Relaxed structures: HfSi2

Films of HfSi2 were cut with (0001) or (11-20) faces. Each has the bulk's composition, and bare surfaces. The in-plane lattice was held at the bulk's, and all atoms relaxed.

HfSi2 (P6222), relaxed in r2SCAN+D3(BJ)-ATM:
{"group": "P6_222", "cell": {"a": 4.919, "c": 6.803}, "sites": [["Hf", "3c", 0, 0.5, "2/3"], ["Si", "6i", 0.1584, 0.3169, 0]]}

The (0001) surface of HfSi2 (P6222), 11.3 Å film, relaxed in r2SCAN:
15
Lattice="4.9383 0 0 -2.4691 4.2767 0 0 0 22.0758" pbc="T T F"
Hf 1.235 2.138 6.496
Si 3.663 0.582 6.581
Si -1.194 3.694 6.581
Hf -1.235 2.138 8.749
Si 1.148 0.696 8.784
Si 1.321 3.581 8.784
Hf 2.469 0 11.038
Si 0 1.345 11.038
Si 2.469 2.932 11.038
Si 3.79 0.696 13.292
Hf 1.235 2.138 13.327
Si -1.321 3.581 13.292
Si 1.275 0.582 15.494
Si 1.194 3.694 15.494
Hf -1.235 2.138 15.58

The (0001) surface of HfSi2 (P6222), 11.3 Å film, relaxed in PBEsol:
15
Lattice="4.907 0 0 -2.4535 4.2495 0 0 0 22.0758" pbc="T T F"
Hf 1.227 2.125 6.499
Si 3.65 0.597 6.588
Si -1.197 3.652 6.588
Si 1.155 0.702 8.789
Hf -1.227 2.125 8.759
Si 1.299 3.547 8.789
Hf 2.453 0 11.038
Si 0 1.348 11.038
Si 2.453 2.902 11.038
Si 3.752 0.702 13.287
Hf 1.227 2.125 13.317
Si -1.299 3.547 13.287
Si 1.257 0.597 15.487
Si 1.197 3.652 15.487
Hf -1.227 2.125 15.577

The (0001) surface of HfSi2 (P6222), 11.3 Å film, relaxed in r2SCAN+D3(BJ)-ATM:
15
Lattice="4.9189 0 0 -2.4594 4.2599 0 0 0 22.0758" pbc="T T F"
Hf 1.23 2.13 6.498
Si 3.651 0.586 6.592
Si -1.192 3.673 6.592
Si 1.145 0.696 8.791
Hf -1.23 2.13 8.757
Si 1.314 3.564 8.791
Hf 2.459 0 11.038
Si 0 1.341 11.038
Si 2.459 2.919 11.038
Si 3.774 0.696 13.285
Hf 1.23 2.13 13.318
Si -1.314 3.564 13.285
Si 1.267 0.586 15.484
Si 1.192 3.673 15.484
Hf -1.23 2.13 15.578

The (11-20) surface of HfSi2 (P6222), 10.6 Å film, relaxed in r2SCAN:
39
Lattice="6.8228 0 0 0 8.5533 0 0 0 22.8139" pbc="T T F"
Hf 4.549 0 6.524
Si 4.177 2.497 6.869
Si 4.92 6.057 6.869
Hf 6.781 2.144 7.743
Si 2.187 3.595 7.746
Si 0.088 4.958 7.746
Hf 2.316 6.409 7.743
Si 2.274 0.623 7.754
Si 0 7.93 7.754
Hf 4.549 4.277 8.86
Si 4.597 1.301 8.984
Si 4.5 7.253 8.984
Si 0.007 0.69 10.101
Si 2.267 7.863 10.101
Hf 2.27 2.124 10.171
Si 6.822 3.614 10.244
Si 2.276 4.939 10.244
Hf 0.005 6.429 10.171
Hf 4.549 0 11.407
Si 4.549 2.953 11.407
Si 4.549 5.601 11.407
Hf 0.005 2.124 12.643
Si 2.276 3.614 12.57
Si 6.822 4.939 12.57
Hf 2.27 6.429 12.643
Si 2.267 0.69 12.713
Si 0.007 7.863 12.713
Si 4.5 1.301 13.83
Si 4.597 7.253 13.83
Hf 4.549 4.277 13.954
Si 0 0.623 15.06
Hf 2.316 2.144 15.071
Si 0.088 3.595 15.068
Si 2.187 4.958 15.068
Hf 6.781 6.409 15.071
Si 2.274 7.93 15.06
Si 4.92 2.497 15.945
Si 4.177 6.057 15.945
Hf 4.549 0 16.29

The (11-20) surface of HfSi2 (P6222), 10.6 Å film, relaxed in PBEsol:
39
Lattice="6.8058 0 0 0 8.4991 0 0 0 22.8139" pbc="T T F"
Hf 4.537 0 6.544
Si 4.192 2.509 6.855
Si 4.883 5.99 6.855
Hf 6.76 2.122 7.75
Hf 2.314 6.377 7.75
Si 2.286 0.642 7.787
Si 2.185 3.561 7.786
Si 0.083 4.938 7.786
Si 6.789 7.857 7.787
Hf 4.537 4.25 8.874
Si 4.577 1.311 8.997
Si 4.497 7.188 8.997
Si 0.007 0.694 10.115
Si 2.262 7.806 10.115
Hf 2.266 2.11 10.187
Si 6.803 3.581 10.239
Si 2.272 4.919 10.239
Hf 0.003 6.389 10.187
Hf 4.537 0 11.407
Si 4.537 2.923 11.407
Si 4.537 5.576 11.407
Hf 0.003 2.11 12.627
Si 2.272 3.581 12.575
Si 6.803 4.919 12.575
Hf 2.266 6.389 12.627
Si 2.262 0.694 12.699
Si 0.007 7.806 12.699
Si 4.497 1.311 13.817
Si 4.577 7.188 13.817
Hf 4.537 4.25 13.94
Si 6.789 0.642 15.027
Si 0.083 3.561 15.028
Si 2.185 4.938 15.028
Si 2.286 7.857 15.027
Hf 2.314 2.122 15.064
Hf 6.76 6.377 15.064
Si 4.883 2.509 15.959
Si 4.192 5.99 15.959
Hf 4.537 0 16.27

The (11-20) surface of HfSi2 (P6222), 10.6 Å film, relaxed in r2SCAN+D3(BJ)-ATM:
39
Lattice="6.8026 0 0 0 8.5197 0 0 0 22.8139" pbc="T T F"
Hf 4.535 0 6.53
Si 4.16 2.492 6.876
Si 4.91 6.028 6.876
Hf 6.757 2.133 7.747
Hf 2.313 6.386 7.747
Si 2.272 0.625 7.772
Si 2.178 3.581 7.762
Si 0.089 4.939 7.762
Si 6.798 7.895 7.772
Hf 4.535 4.26 8.871
Si 4.583 1.298 8.994
Si 4.487 7.222 8.994
Si 0.007 0.689 10.107
Si 2.261 7.831 10.107
Hf 2.264 2.116 10.177
Si 6.8 3.597 10.248
Si 2.27 4.923 10.248
Hf 0.004 6.403 10.177
Hf 4.535 0 11.407
Si 4.535 2.94 11.407
Si 4.535 5.579 11.407
Hf 0.004 2.116 12.637
Si 2.27 3.597 12.566
Si 6.8 4.923 12.566
Hf 2.264 6.403 12.637
Si 2.261 0.689 12.707
Si 0.007 7.831 12.707
Si 4.487 1.298 13.82
Si 4.583 7.222 13.82
Hf 4.535 4.26 13.943
Si 6.798 0.625 15.042
Si 2.272 7.895 15.042
Hf 2.313 2.133 15.067
Si 0.089 3.581 15.052
Si 2.178 4.939 15.052
Hf 6.757 6.386 15.067
Si 4.91 2.492 15.938
Si 4.16 6.028 15.938
Hf 4.535 0 16.283
